Pd3Au2Al (Cmmm)

The starting structure is a calculated one from the Alexandria database (agm005663700).

r2SCAN: meta-GGA DFT (VASP), gave the structure
PBEsol: plane-wave DFT (Quantum ESPRESSO), relaxed for itself
PET-OMat-S: machine-learned potential, relaxed for itself

Computing times, on virtual CPUs of a shared Intel Xeon server
Method | k-points | One run
r2SCAN (VASP) | 8×8×4 | not given
PBEsol (Quantum ESPRESSO) | 8×8×4 | 4.1 min on 8 CPUs
rMS-RPBEl (VASP) | 8×8×4 | not given
PET-OMat-S | n/a | under 1 s on 1 CPU
One run is the wall time to compute the 12-atom cell from scratch, at fixed geometry with those k-points, plus any analysis of its bands, orbitals and charges, which differs between methods.

The density of states is a broadened average over interpolated bands, and can be 20% or more from the value at the Fermi level itself.

data_Pd3Au2Al
_symmetry_space_group_name_H-M 'Cmmm'
_symmetry_Int_Tables_number 65
_cell_length_a 4.169
_cell_length_b 12.482
_cell_length_c 7.174
_cell_angle_alpha 90
_cell_angle_beta 90
_cell_angle_gamma 90
loop_
_atom_site_label
_atom_site_fract_x
_atom_site_fract_y
_atom_site_fract_z
Al1 0 0.1585 0.5
Pd1 0 0 0.2593
Pd2 0 0.3253 0.2796
Au1 0 0.5 0
Au2 0 0.5 0.5
Au3 0 0.1677 0

At 0 K, PET-OMat-S finds no imaginary vibration in a supercell of 48 atoms.

Property | r2SCAN | PBEsol | PET-OMat-S
Formation energy (eV/atom) | −0.474 | −0.463 | −0.467
Volume per atom (Å³) | 15.56 | 15.19 | 15.92
Bulk modulus (GPa) | n/a | n/a | 146
Density of states within 0.4 eV of E_F (states/eV per atom) | 0.28 | 0.30 | n/a

It has no band gap in r2SCAN. The force field EAM has no result, as it relaxes the parent to another structure.